Relaxed structures: MgTiO3

In MgTiO3, a fraction x of the Ti atoms was replaced by Hf. Every composition used one cell of 10 atoms with 2 of these sites, and the atoms and the lattice relaxed.

MgTiO3 (R-3), relaxed in MS0 (VASP):
{"group": "R-3", "cell": {"a": 5.064, "c": 13.871}, "sites": [["Mg", "6c", 0, 0, 0.1446], ["O", "18f", 0.0189, 0.7053, 0.2535], ["Ti", "6c", 0, 0, 0.3532]]}

Mg2HfTiO6 (R3), relaxed in HSE06 (our DFT code):
{"group": "R3", "cell": {"a": 5.179, "c": 13.964}, "sites": [["Hf", "3a", 0, 0, 0.6426], ["Mg", "3a", 0, 0, 0.1461], ["Mg", "3a", 0, 0, 0.8565], ["O", "9b", 0.0389, 0.3425, 0.414], ["O", "9b", 0.0398, 0.6692, 0.9195], ["Ti", "3a", 0, 0, 0.3544]]}

Mg2HfTiO6 (R3), relaxed in r2SCAN (our DFT code):
{"group": "R3", "cell": {"a": 5.182, "c": 13.971}, "sites": [["Hf", "3a", 0, 0, 0.3579], ["Mg", "3a", 0, 0, 0.1441], ["Mg", "3a", 0, 0, 0.8536], ["O", "9b", 0.0024, 0.7055, 0.7476], ["O", "9b", 0.0104, 0.3716, 0.9189], ["Ti", "3a", 0, 0, 0.6449]]}

Mg2HfTiO6 (R3), relaxed in MS0 (VASP):
{"group": "R3", "cell": {"a": 5.176, "c": 13.947}, "sites": [["Hf", "3a", 0, 0, 0.357], ["Mg", "3a", 0, 0, 0.1443], ["Mg", "3a", 0, 0, 0.8546], ["O", "9b", 0.0009, 0.7045, 0.7472], ["O", "9b", 0.0129, 0.3716, 0.9187], ["Ti", "3a", 0, 0, 0.6464]]}

MgHfO3 (R-3), relaxed in MS0 (VASP):
{"group": "R-3", "cell": {"a": 5.282, "c": 14.084}, "sites": [["Hf", "6c", 0, 0, 0.3566], ["Mg", "6c", 0, 0, 0.1451], ["O", "18f", 0.0066, 0.3034, 0.2515]]}
